Relaxed structures: Mo2Re2S7Se

Hydrostatic pressure was applied to Mo2Re2S7Se. The atoms and the lattice relaxed at each pressure.

Mo2Re2S7Se (P3m1), unstable to distortion according to a learned potential, relaxed in r2SCAN+D3(BJ) (VASP):
{"group": "P3m1", "cell": {"a": 3.186, "c": 24.592}, "sites": [["Mo", "1b", "1/3", "2/3", 0.3774], ["Mo", "1c", "2/3", "1/3", 0.6273], ["Re", "1b", "1/3", "2/3", 0.8741], ["Re", "1c", "2/3", "1/3", 0.1172], ["S", "1b", "1/3", "2/3", 0.0568], ["S", "1b", "1/3", "2/3", 0.5643], ["S", "1b", "1/3", "2/3", 0.6903], ["S", "1c", "2/3", "1/3", 0.3143], ["S", "1c", "2/3", "1/3", 0.4404], ["S", "1c", "2/3", "1/3", 0.8128], ["S", "1c", "2/3", "1/3", 0.9359], ["Se", "1b", "1/3", "2/3", 0.1892]]}

Mo2Re2S7Se (P3m1), unstable to distortion according to a learned potential, relaxed in rev-vdW-DF2 (VASP):
{"group": "P3m1", "cell": {"a": 3.168, "c": 24.747}, "sites": [["Mo", "1b", "1/3", "2/3", 0.3782], ["Mo", "1c", "2/3", "1/3", 0.6272], ["Re", "1b", "1/3", "2/3", 0.8731], ["Re", "1c", "2/3", "1/3", 0.1171], ["S", "1b", "1/3", "2/3", 0.0557], ["S", "1b", "1/3", "2/3", 0.5638], ["S", "1b", "1/3", "2/3", 0.6907], ["S", "1c", "2/3", "1/3", 0.3147], ["S", "1c", "2/3", "1/3", 0.4416], ["S", "1c", "2/3", "1/3", 0.8103], ["S", "1c", "2/3", "1/3", 0.9364], ["Se", "1b", "1/3", "2/3", 0.1911]]}

Mo2Re2S7Se (P3m1), at 2 GPa, relaxed in r2SCAN+D3(BJ) (VASP):
{"group": "P3m1", "cell": {"a": 3.164, "c": 24.046}, "sites": [["Mo", "1b", "1/3", "2/3", 0.3778], ["Mo", "1c", "2/3", "1/3", 0.6271], ["Re", "1b", "1/3", "2/3", 0.8736], ["Re", "1c", "2/3", "1/3", 0.1175], ["S", "1b", "1/3", "2/3", 0.0553], ["S", "1b", "1/3", "2/3", 0.5625], ["S", "1b", "1/3", "2/3", 0.6916], ["S", "1c", "2/3", "1/3", 0.3131], ["S", "1c", "2/3", "1/3", 0.4423], ["S", "1c", "2/3", "1/3", 0.8105], ["S", "1c", "2/3", "1/3", 0.9373], ["Se", "1b", "1/3", "2/3", 0.1914]]}

Mo2Re2S7Se (P3m1), at 2 GPa, relaxed in rev-vdW-DF2 (VASP):
{"group": "P3m1", "cell": {"a": 3.145, "c": 24.184}, "sites": [["Mo", "1b", "1/3", "2/3", 0.3784], ["Mo", "1c", "2/3", "1/3", 0.6268], ["Re", "1b", "1/3", "2/3", 0.8728], ["Re", "1c", "2/3", "1/3", 0.1175], ["S", "1b", "1/3", "2/3", 0.0544], ["S", "1b", "1/3", "2/3", 0.5618], ["S", "1b", "1/3", "2/3", 0.6919], ["S", "1c", "2/3", "1/3", 0.3133], ["S", "1c", "2/3", "1/3", 0.4435], ["S", "1c", "2/3", "1/3", 0.8081], ["S", "1c", "2/3", "1/3", 0.9381], ["Se", "1b", "1/3", "2/3", 0.1934]]}
